Relaxed structures: SrRuPb2O6

Films of SrRuPb2O6 with (001) faces were cut to different thicknesses. Each has the bulk's composition, and bare surfaces. Indices refer to the conventional cell of the ordered crystal (P21/c). The in-plane lattice was held at the bulk's, and all atoms relaxed.

The (001) surface of SrRuPb2O6 (P21/c), 4.1 Å film, spin-polarized, relaxed in PBEsol:
10
Lattice="5.6095 0 0 0 6.1875 0 0 0 16.7762" pbc="T T F"
Pb 2.477 6.127 6.66
O 5.285 0.661 6.787
O 1.111 4.713 7.578
O 3.817 5.177 8.26
Ru 5.552 0 8.388
Sr 2.747 3.094 8.388
O 1.677 1.011 8.516
O 4.384 1.475 9.198
O 0.209 5.527 9.989
Pb 3.017 0.061 10.116

The (001) surface of SrRuPb2O6 (P21/c), 8.3 Å film, spin-polarized, relaxed in PBEsol:
20
Lattice="5.6095 0 0 0 6.1875 0 0 0 20.9164" pbc="T T F"
Pb 2.761 5.925 6.575
O 4.805 0.877 6.972
O 0.94 4.735 7.56
O 1.7 0.961 8.107
Ru 5.606 6.171 8.297
O 3.88 5.102 8.413
Sr 2.634 3.07 8.555
O 4.566 1.438 9.449
O 0.501 5.644 10.041
Pb 2.855 0.109 10.191
Pb 5.387 3.203 10.725
O 2.131 2.55 10.876
O 3.675 4.531 11.467
Sr 5.608 6.164 12.361
O 4.362 2.008 12.504
Ru 2.635 3.077 12.619
O 0.933 4.055 12.809
O 1.692 1.641 13.356
O 3.436 3.971 13.944
Pb 5.48 2.831 14.341

The (001) surface of SrRuPb2O6 (P21/c), 12.4 Å film, spin-polarized, relaxed in PBEsol:
30
Lattice="5.6095 0 0 0 6.1875 0 0 0 25.0566" pbc="T T F"
Pb 2.548 5.803 6.69
O 4.451 0.934 7.145
O 0.622 4.723 7.581
O 1.473 0.94 8.133
Sr 3.079 2.688 8.407
Ru 5.394 6.13 8.39
O 3.677 5.031 8.541
O 4.558 1.197 9.689
O 0.465 5.491 10.093
Pb 2.672 6.182 10.343
O 2.21 2.544 10.729
Pb 5.569 3.236 10.676
O 3.63 4.66 11.857
Sr 5.494 0 12.528
O 4.374 2.143 12.451
Ru 2.69 3.094 12.528
O 1.005 4.045 12.606
O 1.749 1.528 13.2
O 3.17 3.643 14.328
Pb 5.42 2.951 14.381
Pb 2.707 0.005 14.714
O 4.915 0.697 14.964
O 0.822 4.99 15.367
O 1.702 1.156 16.515
Sr 2.301 3.499 16.65
Ru 5.595 0.058 16.666
O 3.906 5.247 16.924
O 4.757 1.465 17.476
O 0.929 5.254 17.912
Pb 2.831 0.384 18.366

The (001) surface of SrRuPb2O6 (P21/c), 16.6 Å film, spin-polarized, relaxed in PBEsol:
40
Lattice="5.6095 0 0 0 6.1875 0 0 0 29.1968" pbc="T T F"
Pb 2.759 5.996 6.595
O 4.858 0.9 6.904
O 0.934 4.786 7.578
O 1.703 1.014 8.132
Ru 5.59 0.039 8.294
O 3.894 5.165 8.4
Sr 2.658 3.134 8.458
O 4.507 1.557 9.322
O 0.409 5.797 10.052
Pb 2.819 0.279 10.241
O 2.088 2.561 10.745
Pb 5.413 3.221 10.665
O 3.633 4.551 11.872
O 4.35 2.025 12.315
Sr 5.519 6.107 12.488
Ru 2.682 3.032 12.553
O 1.07 4.031 12.801
O 1.749 1.483 13.199
O 3.269 3.47 14.343
Pb 5.511 2.728 14.433
Pb 2.616 5.821 14.763
O 4.858 0.376 14.854
O 0.768 4.577 15.997
O 1.447 0.937 16.396
Ru 5.445 6.126 16.643
Sr 2.608 3.013 16.709
O 3.777 5.118 16.882
O 4.493 1.457 17.325
Pb 2.713 0.127 18.532
O 0.429 5.654 18.452
Pb 5.308 3.373 18.956
O 2.108 2.703 19.145
O 3.62 4.651 19.875
Sr 5.469 0.04 20.738
O 4.232 2.071 20.797
Ru 2.536 3.132 20.903
O 0.814 4.108 21.064
O 1.583 1.692 21.618
O 3.269 3.994 22.292
Pb 5.368 2.903 22.602
